Relaxed structures: SrAg2SiSSe3

One point defect at a time was put into SrAg2SiSSe3: Se vacancy (site 1 of 3); Se vacancy (site 3 of 3). The perfect cell has 32 atoms. Its lattice was held, and the atoms relaxed.

SrAg2SiSSe3 (P1), relaxed in HSE06:
32
Lattice="-7.8295 -3.2182 -5.3879 -0.2194 8.494 -5.3573 8.5892 2.6541 -5.3028" pbc="T T T"
Sr 1.682 7.3 -12.347
Se 1.092 1.893 -11.544
Se 4.897 7.749 -11.529
Ag -1.683 5.263 -10.739
Se -5.331 5.119 -9.858
Se 0.976 5.128 -9.824
Si -4.475 3.011 -9.739
Si 1.832 3.019 -9.704
S -2.354 3.08 -9.674
Si 5.637 8.875 -9.688
S 3.953 3.088 -9.639
S 7.758 8.944 -9.624
Ag -1.149 0.845 -8.626
Ag -3.651 6.693 -8.646
Ag 2.656 6.701 -8.611
Se -5.252 1.962 -7.871
Se -1.447 7.818 -7.855
Se 1.055 1.97 -7.836
Se 4.86 7.826 -7.82
Sr -4.405 -1.202 -7.024
Sr -0.6 4.654 -7.009
Sr 5.707 4.662 -6.974
Se -1.191 -0.753 -6.207
Se 2.614 5.103 -6.191
Ag -3.966 2.617 -5.401
Ag 2.341 2.625 -5.366
Ag -0.161 8.473 -5.386
Se -1.307 2.482 -4.486
Se 5 2.49 -4.451
Si -0.45 0.373 -4.366
S 1.67 0.442 -4.301
Ag 0.373 4.055 -3.273

SrAg2SiSSe3 (P1), relaxed in PBEsol:
32
Lattice="-7.6369 -3.2227 -5.1545 -0.1162 8.3628 -5.1813 8.5383 2.6189 -5.2824" pbc="T T T"
Sr 1.824 7.115 -12.068
Se 1.226 1.824 -11.313
Se 4.986 7.616 -11.327
Ag 0.87 -0.564 -10.376
Ag 4.63 5.229 -10.389
Ag -1.577 5.205 -10.332
Se 1.089 5.046 -9.606
Si 1.969 2.94 -9.463
Se -5.118 5.022 -9.549
Si 5.729 8.733 -9.476
Si -4.239 2.915 -9.405
S 4.098 3.026 -9.387
S 7.859 8.819 -9.4
S -2.109 3.002 -9.329
Ag -0.952 0.779 -8.468
Ag 2.809 6.572 -8.481
Ag -3.399 6.548 -8.424
Se 1.196 1.868 -7.596
Se -1.251 7.636 -7.553
Se 4.957 7.661 -7.61
Se -5.011 1.844 -7.539
Sr 5.7 4.545 -6.9
Sr -4.267 -1.272 -6.829
Sr -0.507 4.521 -6.843
Se -1.105 -0.771 -6.088
Se 2.655 5.022 -6.101
Ag 2.299 2.635 -5.164
Se -1.242 2.452 -4.381
Se 4.966 2.476 -4.438
Si -0.362 0.345 -4.237
S 1.768 0.432 -4.161
Ag 0.478 3.978 -3.256

SrAg2SiSSe3 (P1), relaxed in r2SCAN+D3(BJ):
32
Lattice="-7.6989 -3.264 -5.201 -0.108 8.4528 -5.2313 8.5447 2.6974 -5.2658" pbc="T T T"
Sr 1.801 7.24 -12.123
Se 4.972 7.755 -11.351
Se 1.177 1.897 -11.335
Ag 0.84 -0.543 -10.434
Ag -1.589 5.264 -10.424
Ag 4.635 5.316 -10.449
Se 1.074 5.114 -9.655
Se -5.15 5.063 -9.63
Si -4.291 2.961 -9.477
Si 1.933 3.012 -9.502
Si 5.728 8.87 -9.517
S -2.174 3.044 -9.393
S 4.05 3.096 -9.418
S 7.846 8.954 -9.433
Ag -1.014 0.807 -8.462
Ag -3.442 6.614 -8.452
Ag 2.782 6.666 -8.477
Se 4.966 7.795 -7.662
Se -5.054 1.885 -7.622
Se 1.17 1.937 -7.647
Se -1.259 7.744 -7.637
Sr -4.315 -1.264 -6.867
Sr -0.519 4.594 -6.882
Sr 5.705 4.645 -6.907
Se -1.144 -0.749 -6.094
Se 2.651 5.109 -6.11
Ag 2.314 2.67 -5.208
Se -1.247 2.468 -4.414
Se 4.977 2.52 -4.439
Si -0.388 0.366 -4.261
S 1.73 0.45 -4.177
Ag 0.461 4.02 -3.236

A neutral Se vacancy (site 1 of 3) in SrAg2SiSSe3 (P1), 32-atom cell, relaxed in HSE06:
31
Lattice="-7.8295 -3.2182 -5.3879 -0.2194 8.494 -5.3573 8.5892 2.6541 -5.3028" pbc="T T T"
Sr 1.845 7.238 -12.245
Se 0.944 1.864 -11.54
Ag -1.475 6.686 -11.337
Se 4.849 7.673 -11.245
Se -5.326 5.072 -9.774
Se 0.929 5.112 -9.79
Si -4.422 2.964 -9.717
Si 1.751 2.996 -9.713
S 3.875 2.973 -9.733
S -2.334 3.144 -9.667
S 7.801 8.895 -9.604
Si 5.688 8.901 -9.497
Ag -1.207 0.979 -8.712
Ag -3.59 6.637 -8.706
Ag 2.623 6.753 -8.414
Se -5.284 1.878 -7.896
Se 1.032 1.888 -7.824
Se -1.448 7.719 -7.835
Se 5.075 8.1 -7.45
Sr -4.72 -1.281 -7.167
Sr -0.756 4.561 -7.105
Sr 5.755 4.656 -6.942
Se 2.682 5.091 -6.216
Ag 2.294 2.573 -5.394
Ag -0.103 8.422 -5.379
Ag -3.935 2.513 -5.316
Se -1.253 2.22 -4.624
Si -0.435 0.033 -4.513
Se 5.008 2.492 -4.347
S 1.711 0.346 -4.246
Ag 0.321 3.953 -3.403

A neutral Se vacancy (site 1 of 3) in SrAg2SiSSe3 (P1), 32-atom cell, relaxed in PBEsol:
31
Lattice="-7.6369 -3.2227 -5.1545 -0.1162 8.3628 -5.1813 8.5383 2.6189 -5.2824" pbc="T T T"
Ag 0.796 7.764 -15.521
Sr 1.899 7.073 -12.007
Se 1.096 1.803 -11.323
Se 4.941 7.57 -11.066
Ag -1.276 6.425 -10.872
Ag 4.627 5.158 -10.348
Se 1.015 5.062 -9.554
Si 1.863 2.94 -9.475
Se -5.092 4.998 -9.467
Si -4.197 2.871 -9.409
S 4.004 2.976 -9.43
S -2.101 3.053 -9.39
Si 5.765 8.757 -9.273
S 7.894 8.782 -9.344
Ag -0.987 0.898 -8.544
Ag -3.305 6.505 -8.507
Ag 2.886 6.626 -8.38
Se -5.061 1.785 -7.575
Se 1.175 1.799 -7.588
Se -1.25 7.566 -7.515
Se 5.149 7.88 -7.252
Sr -4.49 -1.343 -6.879
Sr -0.621 4.434 -6.88
Sr 5.693 4.516 -6.92
Se 2.666 5.015 -6.134
Ag 2.287 2.591 -5.169
Se -1.201 2.179 -4.54
Si -0.369 -0.011 -4.404
Se 4.969 2.481 -4.293
S 1.784 0.332 -4.175
Ag 0.4 3.849 -3.346

A neutral Se vacancy (site 1 of 3) in SrAg2SiSSe3 (P1), 32-atom cell, relaxed in r2SCAN:
31
Lattice="-7.7511 -3.2391 -5.2738 -0.156 8.4834 -5.2938 8.6139 2.6525 -5.34" pbc="T T T"
Ag 0.732 7.88 -15.852
Sr 1.893 7.209 -12.217
Se 1.062 1.85 -11.479
Ag -1.364 6.656 -11.172
Se 4.952 7.682 -11.213
Ag 4.625 5.235 -10.506
Se -5.195 5.057 -9.668
Se 1.004 5.106 -9.739
Si -4.3 2.935 -9.591
Si 1.846 2.994 -9.646
S 3.977 3.01 -9.617
S -2.21 3.079 -9.54
S 7.899 8.911 -9.515
Si 5.779 8.888 -9.441
Ag -3.403 6.583 -8.685
Ag -1.04 0.871 -8.611
Ag 2.818 6.706 -8.474
Se -5.175 1.856 -7.763
Se 1.147 1.871 -7.753
Se -1.331 7.697 -7.724
Se 5.156 8.046 -7.41
Sr -4.602 -1.318 -7.031
Sr -0.666 4.529 -7.033
Sr 5.756 4.613 -6.978
Se 2.692 5.09 -6.199
Ag 2.298 2.613 -5.282
Se -1.233 2.214 -4.61
Si -0.396 0.033 -4.476
Se 5.029 2.491 -4.347
S 1.754 0.339 -4.239
Ag 0.392 3.902 -3.417

A neutral Se vacancy (site 1 of 3) in SrAg2SiSSe3 (P1), 32-atom cell, relaxed in r2SCAN+D3(BJ):
31
Lattice="-7.6989 -3.264 -5.201 -0.108 8.4528 -5.2313 8.5447 2.6974 -5.2658" pbc="T T T"
Ag 0.771 7.865 -15.652
Sr 1.888 7.202 -12.071
Se 1.053 1.866 -11.345
Se 4.93 7.713 -11.099
Ag -1.303 6.608 -11.029
Ag 4.599 5.255 -10.411
Se -5.126 5.029 -9.555
Se 0.991 5.114 -9.631
Si -4.241 2.911 -9.471
Si 1.834 3.009 -9.522
S 3.962 3.041 -9.467
S -2.156 3.05 -9.418
S 7.888 8.915 -9.394
Si 5.771 8.888 -9.322
Ag -3.36 6.551 -8.524
Ag -1.032 0.849 -8.416
Ag 2.811 6.718 -8.364
Se -5.109 1.82 -7.656
Se 1.16 1.876 -7.632
Se -1.27 7.669 -7.618
Se 5.165 8.023 -7.305
Sr -4.546 -1.336 -6.915
Sr -0.631 4.518 -6.935
Sr 5.716 4.627 -6.911
Se 2.678 5.102 -6.142
Ag 2.318 2.629 -5.203
Se -1.23 2.211 -4.578
Si -0.397 0.039 -4.43
Se 4.998 2.528 -4.28
S 1.744 0.361 -4.175
Ag 0.386 3.884 -3.344

A neutral Se vacancy (site 3 of 3) in SrAg2SiSSe3 (P1), 32-atom cell, relaxed in HSE06:
31
Lattice="-7.8295 -3.2182 -5.3879 -0.2194 8.494 -5.3573 8.5892 2.6541 -5.3028" pbc="T T T"
Sr 1.536 7.405 -12.404
Se 4.804 7.693 -11.548
Ag -1.76 5.155 -10.661
Si 1.849 3.09 -9.896
Se 0.922 5.168 -9.888
Se -5.449 5.082 -9.842
S 3.969 3.125 -9.738
Si 5.625 8.802 -9.695
S 7.729 8.867 -9.65
Si -4.779 2.854 -9.56
S -2.613 3.029 -9.516
Ag -1.229 0.823 -8.726
Ag -3.72 6.664 -8.617
Ag 2.546 6.747 -8.571
Ag -6.14 1.424 -8.064
Se 1.008 1.936 -8.098
Se 4.857 7.712 -7.821
Sr -0.647 4.556 -6.974
Sr 5.658 4.711 -6.953
Sr -4.322 -1.442 -6.916
Se -7.316 -0.458 -6.612
Se -1.276 -0.785 -6.174
Se 2.516 5.07 -6.21
Ag -0.039 8.356 -5.623
Ag 2.217 2.632 -5.39
Ag -3.753 2.608 -5.322
Si -0.528 0.423 -4.376
S 1.608 0.426 -4.382
Se 4.919 2.4 -4.414
Se -1.21 2.565 -4.401
Se -1.289 -0.619 -2.477

A neutral Se vacancy (site 3 of 3) in SrAg2SiSSe3 (P1), 32-atom cell, relaxed in PBEsol:
31
Lattice="-7.6369 -3.2227 -5.1545 -0.1162 8.3628 -5.1813 8.5383 2.6189 -5.2824" pbc="T T T"
Sr 1.73 7.191 -12.097
Se 4.909 7.571 -11.342
Ag 0.906 -0.573 -10.429
Ag -1.666 5.068 -10.264
Si 1.977 3.003 -9.671
Se 1.023 5.081 -9.651
S 4.108 3.056 -9.54
Se -5.205 5.001 -9.524
Si 5.763 8.633 -9.469
S 7.883 8.688 -9.416
Si -4.569 2.757 -9.209
S -2.39 2.937 -9.133
Ag -0.982 0.731 -8.56
Ag 2.771 6.574 -8.517
Ag -3.431 6.557 -8.444
Ag -6.05 1.343 -7.88
Se 1.167 1.844 -7.844
Se 4.949 7.561 -7.596
Se -1.28 7.675 -7.509
Sr 5.673 4.551 -6.858
Sr -4.24 -1.461 -6.797
Sr -0.564 4.444 -6.833
Se -7.192 -0.501 -6.4
Se 2.576 4.985 -6.116
Se -1.176 -0.821 -6.037
Ag -3.71 2.592 -5.1
Ag 2.178 2.672 -5.142
Se 4.956 2.377 -4.425
Se -1.138 2.53 -4.269
Si -0.432 0.389 -4.23
S 1.722 0.44 -4.24

A neutral Se vacancy (site 3 of 3) in SrAg2SiSSe3 (P1), 32-atom cell, relaxed in r2SCAN:
31
Lattice="-7.7511 -3.2391 -5.2738 -0.156 8.4834 -5.2938 8.6139 2.6525 -5.34" pbc="T T T"
Sr 1.674 7.348 -12.304
Se 4.905 7.695 -11.502
Ag -1.718 5.168 -10.475
Si 1.949 3.071 -9.83
Se 1.011 5.151 -9.812
S 4.072 3.116 -9.689
Se -5.325 5.066 -9.713
Si 5.745 8.776 -9.636
S 7.85 8.841 -9.585
Si -4.645 2.837 -9.41
S -2.477 3.007 -9.351
Ag -1.023 0.74 -8.748
Ag -3.536 6.623 -8.588
Ag 2.734 6.666 -8.612
Se 1.123 1.91 -8.022
Ag -6.022 1.423 -7.946
Se 4.954 7.691 -7.764
Se -1.371 7.829 -7.715
Sr 5.696 4.651 -6.987
Sr -4.291 -1.478 -6.889
Sr -0.597 4.53 -6.932
Se -7.262 -0.46 -6.51
Se 2.569 5.054 -6.168
Se -1.21 -0.81 -6.124
Ag -0.114 8.477 -5.378
Ag -3.821 2.611 -5.313
Ag 2.178 2.701 -5.216
Se 4.979 2.394 -4.459
Se -1.208 2.532 -4.388
Si -0.474 0.409 -4.325
S 1.672 0.443 -4.315

A neutral Se vacancy (site 3 of 3) in SrAg2SiSSe3 (P1), 32-atom cell, relaxed in r2SCAN+D3(BJ):
31
Lattice="-7.6989 -3.264 -5.201 -0.108 8.4528 -5.2313 8.5447 2.6974 -5.2658" pbc="T T T"
Sr 1.708 7.327 -12.147
Se 1.312 2.206 -11.709
Se 4.897 7.715 -11.368
Ag -1.674 5.134 -10.348
Si 1.938 3.078 -9.702
Se 1.014 5.157 -9.69
S 4.058 3.14 -9.575
Se -5.239 5.037 -9.607
Si 5.751 8.772 -9.501
S 7.855 8.834 -9.432
Si -4.586 2.814 -9.269
S -2.424 2.975 -9.195
Ag -1.024 0.737 -8.558
Ag -3.482 6.619 -8.473
Ag 2.713 6.678 -8.46
Se 1.143 1.913 -7.891
Ag -5.999 1.41 -7.839
Se 4.955 7.686 -7.644
Se -1.299 7.785 -7.604
Sr -0.565 4.513 -6.855
Sr 5.676 4.668 -6.881
Sr -4.279 -1.479 -6.827
Se -1.209 -0.796 -6.057
Se 2.576 5.061 -6.096
Ag -3.8 2.566 -5.344
Ag -0.074 8.446 -5.285
Ag 2.187 2.698 -5.174
Se 4.954 2.421 -4.417
Si -0.466 0.415 -4.265
Se -1.208 2.527 -4.341
S 1.676 0.456 -4.242
